Relaxed structures: Ga5AlN6

One point defect at a time was put into Ga5AlN6: N vacancy (site 1 of 3); Ga vacancy (site 2 of 2); Al interstitial. The perfect cell has 36 atoms. Its lattice was held, and the atoms relaxed.

A neutral N vacancy (site 1 of 3) in Ga5AlN6 (P31m), 36-atom cell, spin-polarized, relaxed in PBE (VASP):
{"group": "R3m", "cell": {"a": 9.607, "c": 15.633}, "sites": [["Al", "3a", 0, 0, 0.1668], ["Al", "3a", 0, 0, 0.5001], ["Al", "3a", 0, 0, 0.8363], ["Ga", "9b", 0.1057, 0.2113, 0.6687], ["Ga", "9b", 0.1103, 0.2206, 0.0003], ["Ga", "9b", 0.1104, 0.2208, 0.3333], ["Ga", "18c", 0.0011, 0.3342, 0.1669], ["N", "3a", 0, 0, 0.0446], ["N", "3a", 0, 0, 0.3781], ["N", "9b", 0.1077, 0.2155, 0.5408], ["N", "9b", 0.108, 0.2161, 0.2067], ["N", "9b", 0.1081, 0.2162, 0.8726], ["N", "18c", 0.0009, 0.334, 0.3739]]}

A neutral Ga vacancy (site 2 of 2) in Ga5AlN6 (P31m), 36-atom cell, spin-polarized, relaxed in PBE (VASP):
{"group": "R3", "cell": {"a": 9.607, "c": 15.633}, "sites": [["Al", "9b", 0.0021, 0.6667, 0.4997], ["Ga", "3a", 0, 0, 0.5009], ["Ga", "3a", 0, 0, 0.8344], ["Ga", "9b", 0.0022, 0.3334, 0.8333], ["Ga", "9b", 0.1074, 0.5551, 0.668], ["Ga", "9b", 0.1104, 0.8881, 0.3338], ["Ga", "9b", 0.1104, 0.8875, 0.6665], ["N", "3a", 0, 0, 0.0269], ["N", "3a", 0, 0, 0.3741], ["N", "3a", 0, 0, 0.7076], ["N", "9b", 0.0001, 0.3338, 0.3746], ["N", "9b", 0.0006, 0.6667, 0.3786], ["N", "9b", 0.0842, 0.5462, 0.8782], ["N", "9b", 0.108, 0.5582, 0.2069], ["N", "9b", 0.1081, 0.5584, 0.5403]]}

A neutral Al interstitial in Ga5AlN6 (P31m), 36-atom cell, spin-polarized, relaxed in PBE (VASP):
37
Lattice="2.7734 -4.8036 -5.211 -5.5467 0 -5.211 2.7734 4.8036 -5.211" pbc="T T T"
N -0.934 -1.58 -13.726
N -0.969 1.59 -13.728
N 1.816 0.042 -13.576
Al -0.119 0.02 -13.228
Al 1.883 0.075 -11.508
N -0.083 0.058 -11.387
Ga -0.893 1.564 -10.469
Ga -0.813 -1.527 -10.417
Ga 1.516 -0.566 -9.405
N -3.741 0.001 -8.468
N -0.895 1.507 -8.496
N 1.946 3.2 -8.504
N 1.976 -3.236 -8.422
N -0.94 -1.454 -8.417
Ga 0.118 -3 -7.988
Ga 0.092 3.086 -8.032
Ga -2.777 1.591 -7.88
Ga -2.812 -1.596 -7.846
N 1.786 -0.013 -7.651
Ga 2.799 1.626 -7.72
Ga 2.904 -1.701 -7.58
Al -0.13 0.053 -7.564
N 0.05 -3.115 -6.05
N 0.084 3.181 -6.125
N -2.779 1.612 -5.888
N -2.78 -1.6 -5.833
N 2.809 1.659 -5.762
N 2.852 -1.644 -5.679
N -0.109 0.053 -5.724
Ga 1.83 0.012 -5.283
Ga 1.827 3.227 -5.272
Ga 1.819 -3.219 -5.248
Ga -0.912 -1.629 -5.238
Ga -3.697 0.021 -5.248
Ga -0.931 1.727 -5.205
Al 0.032 -0.03 -2.64
N 0.011 0.005 -0.705
